Relaxed structures: Sr2SnO4

The amount of P in Sr2SnO4 was varied, by putting it in place of one Sn atom in cells of 42 and 28 atoms. In each cell the atoms and the lattice relaxed.

Sr2SnO4 (Cmce), relaxed in r2SCAN+D3(BJ)-ATM:
{"group": "Cmce", "cell": {"a": 5.701, "b": 12.511, "c": 5.791}, "sites": [["O", "8e", 0.25, 0.0166, 0.25], ["O", "8f", 0, 0.163, 0.9535], ["Sn", "4a", 0, 0, 0], ["Sr", "8f", 0, 0.147, 0.5125]]}

P substituting for Sn in Sr2SnO4 (Cmce), 16.7% P, relaxed in r2SCAN:
{"group": "P-1", "cell": {"a": 8.07, "b": 8.95, "c": 8.955, "alpha": 89.01, "beta": 76.43, "gamma": 76.61}, "sites": [["O", "2i", 0.0033, 0.1842, 0.856], ["O", "2i", 0.0801, 0.8542, 0.812], ["O", "2i", 0.0845, 0.3459, 0.3178], ["O", "2i", 0.1652, 0.8047, 0.4745], ["O", "2i", 0.1885, 0.5136, 0.8398], ["O", "2i", 0.2594, 0.4807, 0.5127], ["O", "2i", 0.2803, 0.9943, 0.0042], ["O", "2i", 0.3203, 0.1488, 0.481], ["O", "2i", 0.3556, 0.4968, 0.1745], ["O", "2i", 0.4148, 0.6921, 0.6563], ["O", "2i", 0.4236, 0.1518, 0.1419], ["O", "2i", 0.4955, 0.1375, 0.8536], ["P", "1d", 0.5, 0, 0], ["Sn", "1a", 0, 0, 0], ["Sn", "2i", 0.1692, 0.6666, 0.6634], ["Sn", "2i", 0.3358, 0.3252, 0.331], ["Sr", "2i", 0.0025, 0.6486, 0.3554], ["Sr", "2i", 0.1693, 0.3078, 0.0176], ["Sr", "2i", 0.1782, 0.0174, 0.309], ["Sr", "2i", 0.3338, 0.6863, 0.9771], ["Sr", "2i", 0.3411, 0.9862, 0.6968], ["Sr", "2i", 0.4936, 0.643, 0.3437]]}

P substituting for Sn in Sr2SnO4 (Cmce), 16.7% P, relaxed in PBEsol:
{"group": "P-1", "cell": {"a": 8.088, "b": 8.917, "c": 8.92, "alpha": 88.19, "beta": 76.05, "gamma": 76.34}, "sites": [["O", "2i", 0.0029, 0.1915, 0.8622], ["O", "2i", 0.0789, 0.8627, 0.804], ["O", "2i", 0.0839, 0.3505, 0.3147], ["O", "2i", 0.167, 0.7983, 0.466], ["O", "2i", 0.1911, 0.5184, 0.8452], ["O", "2i", 0.2616, 0.4751, 0.5187], ["O", "2i", 0.2805, 0.9929, 0.0054], ["O", "2i", 0.3153, 0.1436, 0.4797], ["O", "2i", 0.3606, 0.4984, 0.1754], ["O", "2i", 0.4144, 0.699, 0.6523], ["O", "2i", 0.4227, 0.1528, 0.1398], ["O", "2i", 0.4945, 0.1374, 0.851], ["P", "1d", 0.5, 0, 0], ["Sn", "1a", 0, 0, 0], ["Sn", "2i", 0.1696, 0.6677, 0.6629], ["Sn", "2i", 0.3354, 0.3246, 0.3325], ["Sr", "2i", 0.0024, 0.6493, 0.3553], ["Sr", "2i", 0.1685, 0.3082, 0.0177], ["Sr", "2i", 0.1822, 0.016, 0.3081], ["Sr", "2i", 0.3339, 0.6852, 0.9764], ["Sr", "2i", 0.3435, 0.9879, 0.6987], ["Sr", "2i", 0.4916, 0.6418, 0.3417]]}

P substituting for Sn in Sr2SnO4 (Cmce), 16.7% P, relaxed in r2SCAN+D3(BJ)-ATM:
{"group": "P-1", "cell": {"a": 8.045, "b": 8.928, "c": 8.934, "alpha": 89.09, "beta": 76.43, "gamma": 76.63}, "sites": [["O", "2i", 0.0035, 0.1838, 0.8553], ["O", "2i", 0.0797, 0.8537, 0.8124], ["O", "2i", 0.0843, 0.3463, 0.3181], ["O", "2i", 0.1647, 0.8055, 0.475], ["O", "2i", 0.1881, 0.5132, 0.8399], ["O", "2i", 0.2601, 0.4809, 0.5123], ["O", "2i", 0.28, 0.9943, 0.004], ["O", "2i", 0.3201, 0.1491, 0.4815], ["O", "2i", 0.3556, 0.4969, 0.174], ["O", "2i", 0.4145, 0.6924, 0.6568], ["O", "2i", 0.4234, 0.1517, 0.142], ["O", "2i", 0.4956, 0.138, 0.8534], ["P", "1d", 0.5, 0, 0], ["Sn", "1a", 0, 0, 0], ["Sn", "2i", 0.1693, 0.6664, 0.6634], ["Sn", "2i", 0.3359, 0.3251, 0.3307], ["Sr", "2i", 0.0021, 0.6487, 0.3555], ["Sr", "2i", 0.1691, 0.3081, 0.0176], ["Sr", "2i", 0.1775, 0.0174, 0.3093], ["Sr", "2i", 0.3337, 0.6863, 0.9774], ["Sr", "2i", 0.3406, 0.9864, 0.6966], ["Sr", "2i", 0.4937, 0.6436, 0.3435]]}

P substituting for Sn in Sr2SnO4 (Cmce), 16.7% P, relaxed in HSE06:
{"group": "P-1", "cell": {"a": 8.077, "b": 8.939, "c": 8.939, "alpha": 88.7, "beta": 76.54, "gamma": 76.29}, "sites": [["O", "2i", 0.0056, 0.6462, 0.3641], ["O", "2i", 0.0777, 0.3589, 0.3479], ["O", "2i", 0.0859, 0.8434, 0.8047], ["O", "2i", 0.1425, 0.3242, 0.0038], ["O", "2i", 0.1815, 0.0205, 0.3528], ["O", "2i", 0.2178, 0.4954, 0.5074], ["O", "2i", 0.2379, 0.9848, 0.0218], ["O", "2i", 0.3109, 0.6588, 0.9832], ["O", "2i", 0.3321, 0.0299, 0.7002], ["O", "2i", 0.4162, 0.1814, 0.1519], ["O", "2i", 0.422, 0.6918, 0.6424], ["O", "2i", 0.4958, 0.6405, 0.3129], ["P", "1g", 0, 0.5, 0.5], ["Sn", "1h", 0.5, 0.5, 0.5], ["Sn", "2i", 0.1644, 0.168, 0.1752], ["Sn", "2i", 0.3306, 0.8372, 0.8327], ["Sr", "2i", 0.0076, 0.1573, 0.8586], ["Sr", "2i", 0.1577, 0.8019, 0.5128], ["Sr", "2i", 0.1661, 0.5235, 0.8146], ["Sr", "2i", 0.3183, 0.1919, 0.4841], ["Sr", "2i", 0.3311, 0.4822, 0.1919], ["Sr", "2i", 0.4978, 0.1448, 0.8509]]}

P substituting for Sn in Sr2SnO4 (Cmce), 25% P, relaxed in r2SCAN:
28
Lattice="2.8296 -6.2882 -0.0051 5.6265 -0.0105 5.6689 -5.6594 0.005 5.7009" pbc="T T T"
Sn 0 0 0
O 1.422 -6.22 1.409
O 2.846 -1.787 2.748
Sr 0.085 -1.84 2.781
P 2.813 -0.005 2.834
Sr 2.841 -4.44 2.857
Sn -2.83 0.003 2.85
O 0.184 -4.209 3.092
O 1.557 -0.091 4.094
O 4.071 -0.047 4.087
O -1.405 -0.322 4.264
O 2.724 -4.236 5.397
Sr 5.644 -4.498 5.555
O -2.826 -4.199 5.624
Sr 0.012 -4.446 5.689
O 5.623 -2.094 5.741
Sr 2.784 -1.848 5.676
Sn -0.016 -0.003 5.685
Sr -2.847 -1.796 5.809
O 0.073 -2.058 5.967
O 4.201 -5.972 7.101
O -1.274 -6.247 7.278
O 1.239 -6.203 7.27
O 2.612 -2.085 8.273
Sr -0.044 -1.854 8.508
O -0.05 -4.507 8.617
Sr 2.712 -4.454 8.583
O 1.375 -0.074 9.955

P substituting for Sn in Sr2SnO4 (Cmce), 25% P, relaxed in PBEsol:
28
Lattice="2.822 -6.2168 -0.0088 5.6048 -0.01 5.6948 -5.6485 0.0063 5.7379" pbc="T T T"
Sn 0 0 0
O 1.414 -6.051 1.41
O 2.832 -1.783 2.723
Sr 0.086 -1.824 2.774
P 2.802 -0.005 2.847
Sr 2.826 -4.383 2.886
Sn -2.824 0.003 2.869
O 0.184 -4.153 3.203
O 1.549 -0.114 4.109
O 4.06 -0.077 4.097
O -1.399 -0.403 4.283
O 2.692 -4.178 5.359
Sr 5.619 -4.452 5.548
O -2.793 -4.132 5.568
Sr 0.006 -4.386 5.71
Sr 2.772 -1.834 5.714
Sn -0.022 -0.002 5.716
O 5.571 -2.089 5.856
Sr -2.841 -1.769 5.876
O 0.086 -2.042 6.065
O 4.177 -5.817 7.141
O -1.281 -6.143 7.327
O 1.23 -6.107 7.315
O 2.594 -2.067 8.221
Sr -0.048 -1.838 8.538
Sr 2.693 -4.396 8.65
O -0.053 -4.438 8.701
O 1.364 -0.169 10.014

P substituting for Sn in Sr2SnO4 (Cmce), 25% P, relaxed in r2SCAN+D3(BJ)-ATM:
28
Lattice="2.8202 -6.2751 -0.0057 5.6091 -0.0093 5.653 -5.6414 0.0052 5.6845" pbc="T T T"
Sn 0 0 0
O 1.417 -6.201 1.406
O 2.839 -1.788 2.743
Sr 2.832 -4.424 2.846
Sr 0.079 -1.837 2.775
Sn -2.821 0.003 2.842
P 2.805 -0.005 2.827
O 0.176 -4.197 3.082
O 1.55 -0.088 4.083
O 4.058 -0.043 4.076
O -1.401 -0.317 4.252
O 2.717 -4.223 5.384
Sr 5.623 -4.485 5.541
O -2.812 -4.188 5.607
Sr 0.011 -4.436 5.674
O 5.6 -2.091 5.725
Sr 2.777 -1.843 5.658
Sn -0.016 -0.002 5.669
Sr -2.836 -1.795 5.791
O 0.071 -2.056 5.948
O 4.189 -5.962 7.08
O 1.237 -6.191 7.249
O -1.27 -6.236 7.256
O 2.612 -2.082 8.25
Sr -0.044 -1.855 8.486
O -0.051 -4.491 8.589
Sr 2.708 -4.442 8.557
O 1.37 -0.078 9.926

P substituting for Sn in Sr2SnO4 (Cmce), 25% P, relaxed in HSE06:
28
Lattice="2.8294 -6.2663 -0.0035 5.6214 -0.0141 5.6794 -5.6543 0.0057 5.7115" pbc="T T T"
Sn 0 0 0
O 1.418 -6.173 1.405
O 4.382 -6.22 1.593
O 2.849 -1.764 2.731
Sr 0.096 -1.838 2.775
P 2.811 -0.007 2.84
Sr 2.84 -4.435 2.871
Sn -2.827 0.003 2.856
O 0.199 -4.197 3.136
O 1.565 -0.112 4.101
O -1.394 -0.348 4.266
O 2.725 -4.231 5.377
Sr 5.637 -4.489 5.551
O -2.813 -4.186 5.606
Sr 0.012 -4.423 5.693
Sr 2.784 -1.851 5.695
Sn -0.016 -0.004 5.695
O 5.61 -2.089 5.781
Sr -2.84 -1.786 5.837
O 0.072 -2.044 6.011
O 4.19 -5.927 7.121
O 1.232 -6.162 7.286
O 2.598 -2.078 8.252
Sr -0.043 -1.839 8.516
Sr 2.7 -4.437 8.613
O -0.052 -4.51 8.656
O -1.585 -0.054 9.794
O 1.379 -0.101 9.983
